Relaxed structures: NbWSe3Te

One point defect at a time was put into NbWSe3Te: Se vacancy (site 2 of 3); Nb-on-Te antisite; O interstitial. The perfect cell has 24 atoms. Its lattice was held, and the atoms relaxed.

A neutral Se vacancy (site 2 of 3) in NbWSe3Te (P3m1), 24-atom cell, relaxed in PBE+D3(BJ) (VASP):
{"group": "P3m1", "cell": {"a": 6.782, "c": 13.007}, "sites": [["Nb", "1c", "2/3", "1/3", 0.2599], ["Nb", "3d", 0.1509, 0.3018, 0.2604], ["Se", "1c", "2/3", "1/3", 0.619], ["Se", "1c", "2/3", "1/3", 0.8714], ["Se", "3d", 0.1668, 0.3336, 0.6188], ["Se", "3d", 0.167, 0.3341, 0.8721], ["Se", "3d", 0.3373, 0.1686, 0.3926], ["Te", "1b", "1/3", "2/3", 0.1274], ["Te", "3d", 0.3317, 0.1659, 0.1059], ["W", "1b", "1/3", "2/3", 0.7454], ["W", "3d", 0.333, 0.1665, 0.7454]]}

A neutral Nb-on-Te antisite in NbWSe3Te (P3m1), 24-atom cell, relaxed in PBE+D3(BJ) (VASP):
24
Lattice="6.7822 0 0 -3.3911 5.8735 0 0 0 13.0075" pbc="T T T"
Nb 0.336 0.657 1.35
Te -1.6 2.842 1.384
Te 1.784 3.064 1.417
Te -0.086 5.84 1.417
Nb 5.192 0.854 3.39
Nb 0.051 3.929 3.409
Nb 3.475 4.019 3.385
Nb 1.7 0.947 3.515
Se -1.663 2.882 5.014
Se 1.78 2.976 5.073
Se 0.08 5.825 5.113
Se -3.353 5.843 5.195
Se 4.97 0.947 8.08
Se 1.595 0.952 8.09
Se -0.098 3.887 8.085
Se 3.295 3.869 8.078
W 1.595 2.911 9.741
W 4.993 2.902 9.736
W -0.11 5.839 9.745
W 3.278 5.834 9.709
Se 1.545 0.941 11.386
Se 4.994 0.935 11.374
Se -0.097 3.883 11.382
Se 3.302 3.895 11.378

A neutral O interstitial in NbWSe3Te (P3m1), 24-atom cell, relaxed in PBE+D3(BJ) (VASP):
25
Lattice="6.7822 0 0 -3.3911 5.8735 0 0 0 13.0075" pbc="T T T"
Te 5.089 2.857 1.246
Te -0.008 5.8 1.219
Te 1.718 2.802 1.413
Te -3.331 5.804 1.413
Nb 5.077 0.958 3.22
Nb -0.054 3.817 3.22
Nb 3.459 3.798 3.309
Nb 1.838 0.818 3.413
O 0.194 5.683 4.119
Se 1.644 2.997 4.923
Se 3.245 5.77 4.923
Se 5.105 2.848 4.994
Se 2.758 0.287 5.878
Se 5.127 0.882 8.033
Se 0.037 3.812 8.033
Se 3.431 3.814 8.011
Se 1.705 0.895 8.106
W 5.117 2.841 9.678
W 1.74 2.873 9.684
W 3.4 5.75 9.684
W 0.049 5.767 9.686
Se 1.719 0.887 11.306
Se 5.124 0.881 11.332
Se 0.036 3.815 11.332
Se 3.428 3.816 11.342
